Monoclinic Sn6AsTe3S2 from first principles

The starting structure is a calculated one from the Alexandria database (agm004635202).

How was it computed?
Structure relaxed by r2SCAN in our DFT code. Relaxed separately: PBEsol (our DFT code) and the machine-learned potential MACE-MPA-0.

Computing times, on virtual CPUs of a shared AMD EPYC server
Method | k-points | One run
r2SCAN (our DFT code) | 5×5×5 | 2 min on 1 CPU
r2SCAN (VASP) | 5×5×5 | not given
PBEsol (our DFT code) | 5×5×5 | 75 s on 1 CPU
r2SCAN+SOC (our DFT code) | 5×5×5 | 96 s on 4 CPUs
OFR2 (VASP) | 5×5×5 | not given
TM (VASP) | 5×5×5 | not given
HSE06 (our DFT code) | 5×5×5 | 2.4 min on 8 CPUs
MACE-MPA-0 | n/a | under 1 s on 1 CPU
One run is the wall time to compute the 12-atom cell from scratch, at fixed geometry with those k-points, plus any analysis of its bands, orbitals and charges, which differs between methods.

The formation energy's elemental references include the S8 molecule. The density of states is a broadened average over interpolated bands, and can be 20% or more from the value at the Fermi level itself.

Where are the atoms?
{"space_group": "C2/m (No. 12)", "abc_angstrom": [7.429, 12.95, 7.404], "angles": [90, 109.67, 90], "sites": [["S", "4g", 0, 0.3272, 0], ["As", "2a", 0, 0, 0], ["Sn", "4i", 0.7475, 0, 0.2286], ["Sn", "8j", 0.2393, 0.1648, 0.2212], ["Te", "2d", 0, 0.5, 0.5], ["Te", "4h", 0, 0.1637, 0.5]]}

What does the calculation predict?
Property | r2SCAN | PBEsol | MACE-MPA-0
Formation energy (eV/atom) | −0.243 | −0.289 | −0.280
Volume per atom (Å³) | 27.95 | 26.98 | 28.65
Bulk modulus (GPa) | n/a | 55 | n/a
Density of states within 0.4 eV of E_F (states/eV per atom) | 0.30 | 0.32 | n/a
Shear modulus (GPa) | n/a | 24 | n/a
Debye temperature from elasticity (K) | n/a | 217 | n/a
Highest phonon at Γ (cm⁻¹) | n/a | 153 | 138

It has no band gap in r2SCAN. It has none in HSE06 either.

What is known of its stability?
At 0 K, PBEsol finds no imaginary vibration at the zone centre, though MACE-MPA-0 finds it unstable, with imaginary vibration at the zone centre (down to 36i cm⁻¹).